Computed properties of Li5ClBr4 (I4/mmm)

Li5ClBr4 was built from Na5ClBr4 (I4/mmm) by replacing Na by Li.

How was it computed?
VASP relaxed the cell in PBE, with PBE PAW potentials (Li_sv, Cl, Br), a 520 eV cutoff, Gaussian smearing of 0.02 eV. That geometry also served for the hybrid HSE06 (VASP). A copy was also relaxed with the machine-learned potential SevenNet-l3i5.

Computing times, on virtual CPUs of a shared server
Method | k-points | One run
PBE (VASP) | 6×6×6 | 3.6 min on 1 CPU
r2SCAN (VASP) | 6×6×6 | 41 min on 1 CPU
HSE06 (VASP) | 4×4×4 | 7.2 min on 8 CPUs
SevenNet-l3i5 | n/a | under 1 s on 1 CPU
One run is the wall time to compute the 10-atom cell from scratch, at fixed geometry with those k-points, plus any analysis of its bands, orbitals and charges, which differs between methods.

The formation energy's elemental references include the Br2 molecule.

Where are the atoms?
data_Li5ClBr4
_symmetry_space_group_name_H-M 'I4/mmm'
_symmetry_Int_Tables_number 139
_cell_length_a 3.853
_cell_length_b 3.853
_cell_length_c 27.21
_cell_angle_alpha 90
_cell_angle_beta 90
_cell_angle_gamma 90
loop_
_atom_site_label
_atom_site_fract_x
_atom_site_fract_y
_atom_site_fract_z
Li1 0 0 0.2004
Li2 0 0 0.4066
Li3 0 0 0
Cl1 0 0 0.5
Br1 0 0 0.097
Br2 0 0 0.3013

What does the calculation predict?
Property | PBE | HSE06 | SevenNet-l3i5
Band gap (eV) | 5.07 | 6.30 | n/a
Formation energy (eV/atom) | −1.656 | n/a | −1.656
Volume per atom (Å³) | 20.19 | n/a | 20.31
Bulk modulus (GPa) | n/a | n/a | 28

In PBE the gap is nearly direct; the valence edge is mainly Br p; the conduction edge is mainly Br s and Li s.

What has been measured?
The measured highest zone-centre phonon is 174 cm⁻¹ at 295 K (Fuller, 1965; on samples of about this composition whose sites are disordered), while PBE gives 343 cm⁻¹.

What is known of its stability?
At 0 K, PBE finds it unstable, with imaginary vibration at the zone centre (down to 82i cm⁻¹), though local-orbital PBEsol+D3 in the program SIESTA finds no imaginary vibration at the zone centre.